Relaxed structures: VWSi4

Films of VWSi4 were cut with (010) or (100) faces. Each has the bulk's composition, and bare surfaces. Indices refer to the conventional cell of the ordered crystal (Cmmm). On the tetragonal axes of the simpler crystal in which V and W aren't told apart, (010) is of the type {001} and (100) is of the type {110}. The in-plane lattice was held at the bulk's, and all atoms relaxed.

The (100) surface of VWSi4 (Cmmm), 11.2 Å film, relaxed in r2SCAN (VASP):
30
Lattice="4.4836 0 0 0 7.7782 0 0 0 21.9692" pbc="T T F"
Si 0 1.227 6.436
Si 0 6.551 6.436
V 2.242 0 6.618
Si 2.242 2.592 6.561
W 0 3.889 6.555
Si 2.242 5.186 6.561
W 0 0 8.736
Si 0 2.627 8.707
Si 0 5.151 8.707
Si 2.242 1.305 8.759
V 2.242 3.889 8.766
Si 2.242 6.473 8.759
V 2.242 0 10.985
Si 0 1.277 10.985
Si 2.242 2.588 10.985
W 0 3.889 10.985
Si 2.242 5.19 10.985
Si 0 6.501 10.985
W 0 0 13.234
Si 2.242 1.305 13.211
V 2.242 3.889 13.203
Si 2.242 6.473 13.211
Si 0 2.627 13.262
Si 0 5.151 13.262
V 2.242 0 15.351
Si 2.242 2.592 15.408
W 0 3.889 15.414
Si 2.242 5.186 15.408
Si 0 1.227 15.533
Si 0 6.551 15.533

The (100) surface of VWSi4 (Cmmm), 11.2 Å film, relaxed in PBEsol (VASP):
30
Lattice="4.4717 0 0 0 7.7902 0 0 0 21.9692" pbc="T T F"
Si 0 1.235 6.451
Si 0 6.555 6.451
V 2.236 0 6.627
Si 2.236 2.593 6.563
W 0 3.895 6.569
Si 2.236 5.197 6.563
W 0 0 8.745
Si 0 2.629 8.715
Si 0 5.161 8.715
Si 2.236 1.305 8.763
V 2.236 3.895 8.771
Si 2.236 6.486 8.763
V 2.236 0 10.985
Si 0 1.279 10.985
Si 2.236 2.591 10.985
W 0 3.895 10.985
Si 2.236 5.199 10.985
Si 0 6.511 10.985
W 0 0 13.224
Si 2.236 1.305 13.206
V 2.236 3.895 13.198
Si 2.236 6.486 13.206
Si 0 2.629 13.254
Si 0 5.161 13.254
V 2.236 0 15.342
Si 2.236 2.593 15.406
W 0 3.895 15.4
Si 2.236 5.197 15.406
Si 0 1.235 15.518
Si 0 6.555 15.518
